Relaxed structures: ZrPt2S2Te4

One point defect at a time was put into ZrPt2S2Te4: S vacancy (site 2 of 2); Te-on-Zr antisite; Zr-on-Pt antisite (next to 6 Te). The perfect cell has 36 atoms. Its lattice was held, and the atoms relaxed.

A neutral S vacancy (site 2 of 2) in ZrPt2S2Te4 (P3m1), 36-atom cell, relaxed in r2SCAN+rVV10 (VASP):
{"group": "P3m1", "cell": {"a": 7.69, "c": 17.083}, "sites": [["Pt", "1c", "2/3", "1/3", 0.6995], ["Pt", "1c", "2/3", "1/3", 0.9871], ["Pt", "3d", 0.1669, 0.3338, 0.7005], ["Pt", "3d", 0.1695, 0.3389, 0.9834], ["S", "1b", "1/3", "2/3", 0.8995], ["S", "3d", 0.0121, 0.5061, 0.0453], ["S", "3d", 0.3207, 0.1604, 0.9295], ["Te", "1a", 0, 0, 0.4239], ["Te", "1a", 0, 0, 0.7862], ["Te", "1b", "1/3", "2/3", 0.208], ["Te", "1b", "1/3", "2/3", 0.6134], ["Te", "3d", 0.0044, 0.5022, 0.7864], ["Te", "3d", 0.3323, 0.1662, 0.207], ["Te", "3d", 0.3324, 0.1662, 0.6138], ["Te", "3d", 0.5003, 0.0006, 0.4235], ["Zr", "1c", "2/3", "1/3", 0.3149], ["Zr", "3d", 0.1665, 0.3331, 0.3154]]}

A neutral S vacancy (site 2 of 2) in ZrPt2S2Te4 (P3m1), 36-atom cell, relaxed in rev-vdW-DF2 (VASP):
{"group": "P3m1", "cell": {"a": 7.704, "c": 16.66}, "sites": [["Pt", "1c", "2/3", "1/3", 0.6949], ["Pt", "1c", "2/3", "1/3", 0.9885], ["Pt", "3d", 0.1668, 0.3336, 0.6963], ["Pt", "3d", 0.1689, 0.3378, 0.9855], ["S", "1b", "1/3", "2/3", 0.9], ["S", "3d", 0.0114, 0.5057, 0.0492], ["S", "3d", 0.3209, 0.1604, 0.9289], ["Te", "1a", 0, 0, 0.4297], ["Te", "1a", 0, 0, 0.7857], ["Te", "1b", "1/3", "2/3", 0.2073], ["Te", "1b", "1/3", "2/3", 0.6068], ["Te", "3d", 0.0038, 0.5019, 0.7859], ["Te", "3d", 0.3324, 0.1662, 0.6068], ["Te", "3d", 0.3326, 0.1663, 0.2064], ["Te", "3d", 0.5001, 0.0002, 0.429], ["Zr", "1c", "2/3", "1/3", 0.3174], ["Zr", "3d", 0.1663, 0.3327, 0.3176]]}

A neutral Te-on-Zr antisite in ZrPt2S2Te4 (P3m1), 36-atom cell, relaxed in r2SCAN+rVV10 (VASP):
36
Lattice="3.845 -6.6598 0 -7.69 0 0 0 0 -17.0828" pbc="T T T"
Pt -0.011 -6.656 -16.815
Pt -1.928 -3.335 -16.816
Pt 1.906 -3.335 -16.817
Pt -0.011 -0.003 -16.823
S -3.856 -4.444 -15.739
S -0.01 -4.437 -15.722
S -5.778 -1.112 -15.739
S -1.934 -1.112 -15.739
Te -1.931 -5.554 -13.333
Te 1.912 -5.554 -13.334
Te -3.854 -2.218 -13.337
Te -0.01 -2.223 -13.339
Pt -1.934 -3.331 -11.895
Pt 1.916 -3.331 -11.897
Pt -3.855 -0.003 -11.885
Pt -0.01 -0.004 -11.89
Te -3.856 -4.437 -10.427
Te -0.009 -4.437 -10.402
Te -5.778 -1.119 -10.42
Te -1.932 -1.118 -10.419
Te -1.869 -5.538 -7.372
Te 1.865 -5.554 -7.343
Te -3.866 -2.291 -7.309
Te -0.014 -2.141 -7.217
Zr -0.021 -6.614 -5.518
Zr -1.943 -3.347 -5.487
Zr 1.922 -3.346 -5.48
Te -3.838 -6.534 -5.231
Te -0.023 -4.509 -3.646
Te -5.719 -1.18 -3.567
Te -1.98 -1.166 -3.589
Te -3.861 -4.23 -3.46
S -1.925 -5.549 -0.826
S 1.903 -5.549 -0.826
S -3.855 -2.22 -0.84
S -0.012 -2.231 -0.827

A neutral Te-on-Zr antisite in ZrPt2S2Te4 (P3m1), 36-atom cell, relaxed in rev-vdW-DF2 (VASP):
36
Lattice="3.852 -6.6719 0 -7.704 0 0 0 0 -16.66" pbc="T T T"
Pt -0.019 -6.668 -16.415
Pt -1.938 -3.348 -16.414
Pt 1.898 -3.347 -16.417
Pt -0.02 -0.009 -16.425
S -3.871 -4.459 -15.332
S -0.016 -4.441 -15.306
S -5.792 -1.118 -15.333
S -1.953 -1.12 -15.33
Te -1.941 -5.576 -13.029
Te 1.91 -5.573 -13.035
Te -3.855 -2.221 -13.044
Te -0.015 -2.241 -13.043
Pt -1.944 -3.349 -11.573
Pt 1.924 -3.34 -11.592
Pt -3.866 -0.012 -11.557
Pt -0.017 -0.016 -11.568
Te -3.876 -4.453 -10.098
Te -0.005 -4.447 -10.06
Te -5.796 -1.138 -10.086
Te -1.938 -1.135 -10.079
Te -1.754 -5.486 -7.404
Te 1.849 -5.601 -7.209
Te -3.905 -2.329 -7.186
Te -0.015 -2.109 -7.016
Zr -0.1 -6.661 -5.391
Zr -1.967 -3.396 -5.354
Zr 1.936 -3.414 -5.326
Te -3.698 -6.342 -5.115
Te -1.928 -1.127 -3.565
Te -0.058 -4.548 -3.5
Te -5.72 -1.226 -3.403
Te -3.873 -4.128 -3.218
S -1.935 -5.565 -0.859
S 1.896 -5.567 -0.86
S -3.869 -2.232 -0.882
S -0.026 -2.239 -0.859

A neutral Zr-on-Pt antisite (next to 6 Te) in ZrPt2S2Te4 (P3m1), 36-atom cell, relaxed in r2SCAN+rVV10 (VASP):
36
Lattice="3.845 -6.6598 0 -7.69 0 0 0 0 -17.0828" pbc="T T T"
Pt -1.924 -3.358 -16.952
Pt 1.927 -3.356 -16.966
Pt -3.841 -0.028 -16.986
Pt 0 -0.021 -16.947
S -3.863 -4.453 -15.868
S 0.015 -4.504 -15.908
S -5.752 -1.119 -15.891
S -1.933 -1.125 -15.877
Te 0.013 -2.299 -13.643
Te -1.96 -5.35 -13.406
Te -3.916 -2.094 -13.289
Te 1.819 -5.513 -13.227
Pt -1.92 -3.127 -11.895
Pt -0.183 -6.565 -11.786
Pt 1.859 -3.226 -11.841
Zr 0.164 -0.299 -11.786
Te -3.828 -4.317 -10.418
Te -0.08 -4.318 -10.384
Te -2.111 -0.999 -10.228
Te -5.678 -1.193 -9.991
Te -1.899 -5.568 -7.234
Te 1.936 -5.562 -7.242
Te -3.805 -2.276 -7.154
Te 0.005 -2.251 -7.219
Zr -5.747 -3.355 -5.376
Zr -1.9 -3.366 -5.354
Zr -3.823 -0.03 -5.392
Zr 0.016 -0.031 -5.4
Te -3.831 -4.477 -3.551
Te -5.756 -1.132 -3.556
Te -1.898 -1.13 -3.552
Te 0.025 -4.481 -3.537
S -1.927 -5.569 -0.958
S 1.931 -5.567 -0.963
S -3.838 -2.259 -0.975
S -0.006 -2.241 -0.95

A neutral Zr-on-Pt antisite (next to 6 Te) in ZrPt2S2Te4 (P3m1), 36-atom cell, relaxed in rev-vdW-DF2 (VASP):
36
Lattice="3.852 -6.6719 0 -7.704 0 0 0 0 -16.66" pbc="T T T"
Pt -3.852 -0.024 -16.566
Pt -1.935 -3.356 -16.526
Pt 1.926 -3.353 -16.541
Pt -0.006 -0.011 -16.518
S 0.015 -4.516 -15.479
S -5.759 -1.111 -15.458
S -3.88 -4.451 -15.43
S -1.946 -1.118 -15.441
Te 0.011 -2.306 -13.363
Te -1.978 -5.37 -13.121
Te -3.921 -2.103 -13.02
Te 1.843 -5.54 -12.939
Pt 1.86 -3.231 -11.551
Pt -1.915 -3.13 -11.604
Pt -0.191 -6.584 -11.496
Zr 0.177 -0.323 -11.49
Te -3.831 -4.353 -10.126
Te -0.079 -4.332 -10.076
Te -2.101 -0.996 -9.928
Te -5.681 -1.201 -9.688
Te -1.901 -5.574 -7.114
Te 1.939 -5.563 -7.124
Te 0 -2.257 -7.096
Te -3.802 -2.286 -7.017
Zr -3.829 -0.032 -5.264
Zr 0.014 -0.024 -5.277
Zr -5.76 -3.357 -5.246
Zr -1.896 -3.375 -5.218
Te -3.839 -4.486 -3.417
Te 0.028 -4.488 -3.398
Te -5.765 -1.13 -3.421
Te -1.902 -1.129 -3.416
S -1.937 -5.573 -0.965
S 1.93 -5.571 -0.972
S -3.849 -2.258 -0.985
S -0.011 -2.236 -0.953
